Relaxed structures: Ga2AlAs3

Biaxial strain was applied to Ga2AlAs3 in the (001) plane. Positive strain is tensile. The atoms and the rest of the lattice relaxed, so that the only stress is the imposed one.

Ga2AlAs3 (I-4m2), relaxed in N12 (VASP):
{"group": "I-4m2", "cell": {"a": 3.994, "c": 16.885}, "sites": [["Al", "2b", 0, 0, 0.5], ["As", "2c", 0, 0.5, 0.25], ["As", "4f", 0, 0.5, 0.5826], ["Ga", "4e", 0, 0, 0.1665]]}

Ga2AlAs3 (I-4m2), relaxed in PBEsol+D3(BJ) (GPAW):
{"group": "I-4m2", "cell": {"a": 3.992, "c": 16.858}, "sites": [["Al", "2b", 0, 0, 0.5], ["As", "2c", 0, 0.5, 0.25], ["As", "4f", 0, 0.5, 0.5829], ["Ga", "4e", 0, 0, 0.1666]]}

Ga2AlAs3 (I-4m2), -1% biaxial strain in the (001) plane, relaxed in r2SCAN (VASP):
{"group": "I-4m2", "cell": {"a": 3.974, "c": 17.128}, "sites": [["Al", "2b", 0, 0, 0.5], ["As", "2c", 0, 0.5, 0.25], ["As", "4f", 0, 0.5, 0.5832], ["Ga", "4e", 0, 0, 0.1669]]}

Ga2AlAs3 (I-4m2), -1% biaxial strain in the (001) plane, relaxed in PBEsol (VASP):
{"group": "I-4m2", "cell": {"a": 3.974, "c": 17.121}, "sites": [["Al", "2b", 0, 0, 0.5], ["As", "2c", 0, 0.5, 0.25], ["As", "4f", 0, 0.5, 0.5835], ["Ga", "4e", 0, 0, 0.1669]]}

Ga2AlAs3 (I-4m2), -1% biaxial strain in the (001) plane, relaxed in N12 (VASP):
{"group": "I-4m2", "cell": {"a": 3.954, "c": 17.036}, "sites": [["Al", "2b", 0, 0, 0.5], ["As", "2c", 0, 0.5, 0.25], ["As", "4f", 0, 0.5, 0.5827], ["Ga", "4e", 0, 0, 0.1665]]}

Ga2AlAs3 (I-4m2), -1% biaxial strain in the (001) plane, relaxed in PBEsol+D3(BJ) (GPAW):
{"group": "I-4m2", "cell": {"a": 3.952, "c": 17.028}, "sites": [["Al", "2b", 0, 0, 0.5], ["As", "2c", 0, 0.5, 0.25], ["As", "4f", 0, 0.5, 0.583], ["Ga", "4e", 0, 0, 0.1667]]}

Ga2AlAs3 (I-4m2), +1% biaxial strain in the (001) plane, relaxed in r2SCAN (VASP):
{"group": "I-4m2", "cell": {"a": 4.054, "c": 16.822}, "sites": [["Al", "2b", 0, 0, 0.5], ["As", "2c", 0, 0.5, 0.25], ["As", "4f", 0, 0.5, 0.583], ["Ga", "4e", 0, 0, 0.1667]]}

Ga2AlAs3 (I-4m2), +1% biaxial strain in the (001) plane, relaxed in PBEsol (VASP):
{"group": "I-4m2", "cell": {"a": 4.054, "c": 16.798}, "sites": [["Al", "2b", 0, 0, 0.5], ["As", "2c", 0, 0.5, 0.25], ["As", "4f", 0, 0.5, 0.5833], ["Ga", "4e", 0, 0, 0.1668]]}

Ga2AlAs3 (I-4m2), +1% biaxial strain in the (001) plane, relaxed in N12 (VASP):
{"group": "I-4m2", "cell": {"a": 4.034, "c": 16.732}, "sites": [["Al", "2b", 0, 0, 0.5], ["As", "2c", 0, 0.5, 0.25], ["As", "4f", 0, 0.5, 0.5825], ["Ga", "4e", 0, 0, 0.1664]]}

Ga2AlAs3 (I-4m2), +1% biaxial strain in the (001) plane, relaxed in PBEsol+D3(BJ) (GPAW):
{"group": "I-4m2", "cell": {"a": 4.032, "c": 16.684}, "sites": [["Al", "2b", 0, 0, 0.5], ["As", "2c", 0, 0.5, 0.25], ["As", "4f", 0, 0.5, 0.5828], ["Ga", "4e", 0, 0, 0.1666]]}

Ga2AlAs3 (I-4m2), +2% biaxial strain in the (001) plane, relaxed in r2SCAN (VASP):
{"group": "I-4m2", "cell": {"a": 4.095, "c": 16.668}, "sites": [["Al", "2b", 0, 0, 0.5], ["As", "2c", 0, 0.5, 0.25], ["As", "4f", 0, 0.5, 0.5829], ["Ga", "4e", 0, 0, 0.1667]]}

Ga2AlAs3 (I-4m2), +2% biaxial strain in the (001) plane, relaxed in PBEsol (VASP):
{"group": "I-4m2", "cell": {"a": 4.094, "c": 16.633}, "sites": [["Al", "2b", 0, 0, 0.5], ["As", "2c", 0, 0.5, 0.25], ["As", "4f", 0, 0.5, 0.5832], ["Ga", "4e", 0, 0, 0.1668]]}

Ga2AlAs3 (I-4m2), +2% biaxial strain in the (001) plane, relaxed in N12 (VASP):
{"group": "I-4m2", "cell": {"a": 4.074, "c": 16.576}, "sites": [["Al", "2b", 0, 0, 0.5], ["As", "2c", 0, 0.5, 0.25], ["As", "4f", 0, 0.5, 0.5824], ["Ga", "4e", 0, 0, 0.1664]]}

Ga2AlAs3 (I-4m2), +2% biaxial strain in the (001) plane, relaxed in PBEsol+D3(BJ) (GPAW):
{"group": "I-4m2", "cell": {"a": 4.072, "c": 16.506}, "sites": [["Al", "2b", 0, 0, 0.5], ["As", "2c", 0, 0.5, 0.25], ["As", "4f", 0, 0.5, 0.5827], ["Ga", "4e", 0, 0, 0.1666]]}

Ga2AlAs3 (I-4m2), +2% biaxial strain in the (001) plane, other dimensions held, relaxed in r2SCAN (VASP):
{"group": "I-4m2", "cell": {"a": 4.095, "c": 16.976}, "sites": [["Al", "2b", 0, 0, 0.5], ["As", "2c", 0, 0.5, 0.25], ["As", "4f", 0, 0.5, 0.5829], ["Ga", "4e", 0, 0, 0.1667]]}

Ga2AlAs3 (I-4m2), +2% biaxial strain in the (001) plane, other dimensions held, relaxed in PBEsol (VASP):
{"group": "I-4m2", "cell": {"a": 4.094, "c": 16.96}, "sites": [["Al", "2b", 0, 0, 0.5], ["As", "2c", 0, 0.5, 0.25], ["As", "4f", 0, 0.5, 0.5833], ["Ga", "4e", 0, 0, 0.1668]]}

Ga2AlAs3 (I-4m2), +2% biaxial strain in the (001) plane, other dimensions held, relaxed in N12 (VASP):
{"group": "I-4m2", "cell": {"a": 4.074, "c": 16.885}, "sites": [["Al", "2b", 0, 0, 0.5], ["As", "2c", 0, 0.5, 0.25], ["As", "4f", 0, 0.5, 0.5825], ["Ga", "4e", 0, 0, 0.1664]]}

Ga2AlAs3 (I-4m2), +2% biaxial strain in the (001) plane, other dimensions held, relaxed in PBEsol+D3(BJ) (GPAW):
{"group": "I-4m2", "cell": {"a": 4.072, "c": 16.859}, "sites": [["Al", "2b", 0, 0, 0.5], ["As", "2c", 0, 0.5, 0.25], ["As", "4f", 0, 0.5, 0.5828], ["Ga", "4e", 0, 0, 0.1666]]}
